Relaxed structures: BaRuIn3

In BaRuIn3, one Ru atom in 7 was replaced by Ag, Ir or Pt. All runs used one cell of 35 atoms, in which the atoms and the lattice relaxed.

BaRuIn3 (R-3m), relaxed in r2SCAN:
{"group": "R-3m", "cell": {"a": 7.334, "c": 8.981}, "sites": [["Ba", "3a", 0, 0, 0], ["In", "9e", 0, 0.5, 0], ["Ru", "3b", 0, 0, 0.5]]}

BaRuIn3 (R-3m), relaxed in PBEsol:
{"group": "R-3m", "cell": {"a": 7.273, "c": 8.905}, "sites": [["Ba", "3a", 0, 0, 0], ["In", "9e", 0, 0.5, 0], ["Ru", "3b", 0, 0, 0.5]]}

BaRuIn3 (R-3m), relaxed in HSE06:
{"group": "R-3m", "cell": {"a": 7.316, "c": 8.958}, "sites": [["Ba", "3a", 0, 0, 0], ["In", "9e", 0, 0.5, 0], ["Ru", "3b", 0, 0, 0.5]]}

Ag substituting for Ru in BaRuIn3 (R-3m), 1 in 7, relaxed in r2SCAN:
{"group": "R-3", "cell": {"a": 19.496, "c": 8.997}, "sites": [["Ag", "3b", 0, 0, 0.5], ["Ba", "3a", 0, 0, 0], ["Ba", "18f", 0.0476, 0.2393, 0.6709], ["In", "9e", 0, 0.5, 0], ["In", "18f", 0.0264, 0.1275, 0.3429], ["In", "18f", 0.0277, 0.6205, 0.3344], ["In", "18f", 0.0697, 0.8565, 0.9996], ["Ru", "18f", 0.0504, 0.242, 0.1585]]}

Ag substituting for Ru in BaRuIn3 (R-3m), 1 in 7, relaxed in PBEsol:
{"group": "R-3", "cell": {"a": 19.316, "c": 8.924}, "sites": [["Ag", "3b", 0, 0, 0.5], ["Ba", "3a", 0, 0, 0], ["Ba", "18f", 0.0477, 0.2393, 0.6692], ["In", "9e", 0, 0.5, 0], ["In", "18f", 0.0257, 0.125, 0.3372], ["In", "18f", 0.0265, 0.6201, 0.3348], ["In", "18f", 0.07, 0.8566, 0.9997], ["Ru", "18f", 0.0498, 0.2412, 0.1604]]}

Ag substituting for Ru in BaRuIn3 (R-3m), 1 in 7, relaxed in HSE06:
{"group": "R-3", "cell": {"a": 19.462, "c": 8.977}, "sites": [["Ag", "3b", 0, 0, 0.5], ["Ba", "3a", 0, 0, 0], ["Ba", "18f", 0.0477, 0.2394, 0.6708], ["In", "9e", 0, 0.5, 0], ["In", "18f", 0.0266, 0.1277, 0.3416], ["In", "18f", 0.0278, 0.6206, 0.3348], ["In", "18f", 0.0696, 0.8564, 0.9996], ["Ru", "18f", 0.0505, 0.2423, 0.158]]}

Ir substituting for Ru in BaRuIn3 (R-3m), 1 in 7, relaxed in r2SCAN:
{"group": "R-3", "cell": {"a": 19.41, "c": 8.981}, "sites": [["Ba", "3a", 0, 0, 0], ["Ba", "18f", 0.0478, 0.2391, 0.6677], ["In", "9e", 0, 0.5, 0], ["In", "18f", 0.0239, 0.1197, 0.3328], ["In", "18f", 0.024, 0.6187, 0.3323], ["In", "18f", 0.0713, 0.8578, 0.0001], ["Ir", "3b", 0, 0, 0.5], ["Ru", "18f", 0.0473, 0.238, 0.167]]}

Ir substituting for Ru in BaRuIn3 (R-3m), 1 in 7, relaxed in PBEsol:
{"group": "R-3", "cell": {"a": 19.245, "c": 8.906}, "sites": [["Ba", "3a", 0, 0, 0], ["Ba", "18f", 0.0478, 0.2391, 0.6677], ["In", "9e", 0, 0.5, 0], ["In", "18f", 0.024, 0.1199, 0.3328], ["In", "18f", 0.024, 0.6188, 0.3324], ["In", "18f", 0.0714, 0.8576, 0.0001], ["Ir", "3b", 0, 0, 0.5], ["Ru", "18f", 0.0474, 0.238, 0.1669]]}

Ir substituting for Ru in BaRuIn3 (R-3m), 1 in 7, relaxed in HSE06:
{"group": "R-3", "cell": {"a": 19.364, "c": 8.958}, "sites": [["Ba", "3a", 0, 0, 0], ["Ba", "18f", 0.0477, 0.2391, 0.6677], ["In", "9e", 0, 0.5, 0], ["In", "18f", 0.0239, 0.1198, 0.3325], ["In", "18f", 0.0241, 0.6187, 0.3325], ["In", "18f", 0.0713, 0.8579, 0], ["Ir", "3b", 0, 0, 0.5], ["Ru", "18f", 0.0474, 0.2382, 0.1668]]}

Pt substituting for Ru in BaRuIn3 (R-3m), 1 in 7, relaxed in r2SCAN:
{"group": "R-3", "cell": {"a": 19.426, "c": 8.989}, "sites": [["Ba", "3a", 0, 0, 0], ["Ba", "18f", 0.0478, 0.2397, 0.6688], ["In", "9e", 0, 0.5, 0], ["In", "18f", 0.0245, 0.1216, 0.3345], ["In", "18f", 0.0254, 0.619, 0.332], ["In", "18f", 0.0708, 0.8578, 0], ["Pt", "3b", 0, 0, 0.5], ["Ru", "18f", 0.048, 0.2391, 0.1647]]}

Pt substituting for Ru in BaRuIn3 (R-3m), 1 in 7, relaxed in PBEsol:
{"group": "R-3", "cell": {"a": 19.259, "c": 8.915}, "sites": [["Ba", "3a", 0, 0, 0], ["Ba", "18f", 0.0478, 0.2397, 0.6685], ["In", "9e", 0, 0.5, 0], ["In", "18f", 0.0244, 0.1212, 0.3333], ["In", "18f", 0.0249, 0.619, 0.3323], ["In", "18f", 0.071, 0.8576, 0.0001], ["Pt", "3b", 0, 0, 0.5], ["Ru", "18f", 0.0479, 0.2388, 0.1653]]}

Pt substituting for Ru in BaRuIn3 (R-3m), 1 in 7, relaxed in HSE06:
{"group": "R-3", "cell": {"a": 19.384, "c": 8.968}, "sites": [["Ba", "3a", 0, 0, 0], ["Ba", "18f", 0.0478, 0.2399, 0.669], ["In", "9e", 0, 0.5, 0], ["In", "18f", 0.0246, 0.122, 0.3346], ["In", "18f", 0.0257, 0.6191, 0.3322], ["In", "18f", 0.0707, 0.8578, 0.9999], ["Pt", "3b", 0, 0, 0.5], ["Ru", "18f", 0.0482, 0.2394, 0.1641]]}
